Computed properties of Zr8Cu2AsP (P4/m)

This crystal was modelled from Zr4CuP (P4/mcc) by making a 2 + 2 superlattice of P and As (001) planes.

Method
We optimised the atoms and lattice with plane-wave r2SCAN in VASP, keeping the symmetry. For comparison we relaxed it with PBEsol (GPAW) and the machine-learned potential PET-OMat-S.

Computing times, on virtual CPUs of a shared Intel Xeon server
Method | k-points | One run
r2SCAN (VASP) | 5×5×3 | not given
PBEsol (GPAW) | 5×5×3 | 7.6 min on 8 CPUs
MS-B86bl (VASP) | 5×5×3 | not given
PET-OMat-S | n/a | under 1 s on 1 CPU
One run is the wall time to compute the 24-atom cell from scratch, at fixed geometry with those k-points, plus any analysis of its bands, orbitals and charges, which differs between methods.

The formation energy's elemental references include orthorhombic P. The density of states is a broadened average over interpolated bands, and can be 20% or more from the value at the Fermi level itself. The k-mesh alone can make changes of about 3% in the density of states, so its trend here is hardly resolved.

Properties
Property | r2SCAN | PBEsol | PET-OMat-S
Formation energy (eV/atom) | −0.586 | −0.586 | −0.519
Volume per atom (Å³) | 19.21 | 18.54 | 19.23
Bulk modulus (GPa) | n/a | n/a | 113
Density of states within 0.4 eV of E_F (states/eV per atom) | 0.83 | 0.90 | n/a

It has no band gap in r2SCAN, and the states at the Fermi level are mainly Zr d.

Stability
At 0 K, PET-OMat-S finds no imaginary vibration at the zone centre.

Structure
data_Zr8Cu2AsP
_symmetry_space_group_name_H-M 'P4/m'
_symmetry_Int_Tables_number 83
_cell_length_a 6.522
_cell_length_b 6.522
_cell_length_c 10.837
_cell_angle_alpha 90
_cell_angle_beta 90
_cell_angle_gamma 90
loop_
_atom_site_label
_atom_site_fract_x
_atom_site_fract_y
_atom_site_fract_z
As1 0.5 0.5 0.1268
P1 0.5 0.5 0.3772
Cu1 0 0 0.1278
Cu2 0 0 0.3776
Zr1 0.1566 0.3444 0.2532
Zr2 0.3413 0.1528 0
Zr3 0.3473 0.1606 0.5